Computed properties of Sn2ZnSSe2 (Cmc21)

This crystal was modelled from Cd2ZnSSe2 (Cmc21) by replacing Cd by Sn.

How was it computed?
r2SCAN: meta-GGA DFT (VASP), gave the structure
G0W0@r2SCAN: many-body GW (VASP), at the r2SCAN geometry
PBEsol: plane-wave DFT (VASP), relaxed for itself

Computing times, on virtual CPUs of a shared Intel Xeon server
Method | k-points | One run
r2SCAN (VASP) | 5×5×5 | 4.4 min on 16 CPUs
PBEsol (VASP) | 5×5×5 | 4 min on 2 CPUs
HSE06 (VASP) | 3×3×3 | 14 min on 16 CPUs
G0W0@r2SCAN (VASP) | 2×2×2 | 41 min on 16 CPUs
One run is the wall time to compute the 12-atom cell from scratch, at fixed geometry with those k-points, plus any analysis of its bands, orbitals and charges, which differs between methods.

The cell's proportions changed by 55% as it relaxed. The G0W0@r2SCAN k-mesh misses a band edge, which was reached by a step of 0.21 eV along the r2SCAN bands. The formation energy's elemental references include the S8 molecule.

Where are the atoms?
The crystal is orthorhombic (Cmc21). Its primitive cell in extended XYZ format, in Å:
12
Lattice="8.4985 0 3.2022 8.4985 0 -3.2022 0 6.2388 0" pbc="T T T"
S 8.499 5.559 -1.135
S 8.499 2.44 1.135
Zn 8.499 3.179 -1.117
Zn 8.499 0.06 1.117
Se 10.72 2.569 -1.923
Se 6.277 5.688 1.923
Se 6.277 2.569 -1.923
Se 10.72 5.688 1.923
Sn 11.003 6.064 -1.79
Sn 5.994 2.944 1.79
Sn 5.994 6.064 -1.79
Sn 11.003 2.944 1.79

What does the calculation predict?
Method | Band gap (eV) | Formation energy (eV/atom) | Volume per atom (Å³) | Harmonic-mean hole mass (m_e)
r2SCAN | 1.54 | −0.544 | 28.30 | 0.73
G0W0@r2SCAN | 2.04 | n/a | n/a | n/a
PBEsol | 0.66 | −0.471 | 25.27 | n/a

In r2SCAN the gap is indirect; the valence edge is mainly Se p and Sn s; the conduction edge is mainly Sn p.

What is known of its stability?
At 0 K, the machine-learned potential PET-MAD-S 1.6 finds it unstable against strain.